Crystal record: RhNi2Co3 (P4/mmm)

This crystal was derived from PtNi2Al3 (P4/mmm) by replacing Al by Co, then replacing Pt by Rh.

Structure relaxed by r2SCAN in our DFT code. Also run on that structure: PBEsol+SOC (VASP). Relaxed separately: the hybrid HSE06 (our DFT code) and PBEsol (our DFT code).

Computing times, on virtual CPUs of a shared AMD EPYC server
Method | k-points | One run
r2SCAN (our DFT code) | 14×14×4 | 2 min on 1 CPU
PBEsol (our DFT code) | 14×14×4 | 78 s on 1 CPU
PBEsol+SOC (VASP) | 14×14×4 | not given
OFR2 (VASP) | 14×14×4 | not given
r2SCAN+rVV10 (our DFT code) | 14×14×4 | 70 s on 1 CPU
HSE06 (our DFT code) | 11×11×3 | 46 s on 8 CPUs
PBEsol+DMFT (w2dynamics) | 18×18×4 | not given
One run is the wall time to compute the 6-atom cell from scratch, at fixed geometry with those k-points, plus any analysis of its bands, orbitals and charges, which differs between methods. DMFT's k-points and times are for primitive cells, which can have fewer atoms, and one run covers its bands and all the iterations of its loop.

r2SCAN tends to overstate a metal's moments. HSE06 tends to make a metal's bands too wide and its moments too large, so a GGA is often nearer to measurement. The density of states is a broadened average over interpolated bands, and can be 20% or more from the value at the Fermi level itself. Bulk RhNi2Co3 was computed with parallel spins. At its relaxed geometry under PBEsol, one antiparallel start ends within 15 meV per magnetic atom, so the true order is left open.

Property | Method and value
Formation energy (eV/atom) | r2SCAN gives 0.025, HSE06 gives −0.180, PBEsol gives 0.060
Spin moment per atom (μB) | r2SCAN gives 1.36, HSE06 gives 1.44, PBEsol gives 1.17, PBEsol+SOC gives 1.18
Volume per atom (Å³) | r2SCAN gives 11.40, HSE06 gives 12.00, PBEsol gives 11.07
Bulk modulus (GPa) | PBEsol gives 236
Density of states at E_F (states/eV per atom) | r2SCAN gives 0.85, HSE06 gives 0.37, PBEsol gives 1.33, PBEsol+SOC gives 1.37
Shear modulus (GPa) | PBEsol gives 120

It has no band gap in r2SCAN, and the states at the Fermi level are mainly Co d and Ni d. It has none in HSE06 either. Dynamical mean-field theory (PBEsol+DMFT in w2dynamics; U = 7.3 eV and J = 0.88 eV on Co d; U = 8.5 eV and J = 0.93 eV on Ni d; U = 4.5 eV and J = 0.67 eV on Rh d) describes the paramagnet at 600 K. Such results depend on U and J. The paramagnet is a metal whose quasiparticles are damped, so its mass enhancement is rough. It has a mass enhancement of 2.7 and unscreened d moments of up to 1.3 μB.

At 0 K, r2SCAN finds no imaginary vibration at the zone centre. In r2SCAN it is unstable against its elements.

The crystal is tetragonal (P4/mmm). Its primitive cell in extended XYZ format, in Å:
6
Lattice="2.5314 0 0 0 2.5314 0 0 0 10.6787" pbc="T T T"
Co 1.266 1.266 5.339
Co 1.266 1.266 1.89
Co 1.266 1.266 8.788
Ni 0 0 3.605
Ni 0 0 7.074
Rh 0 0 0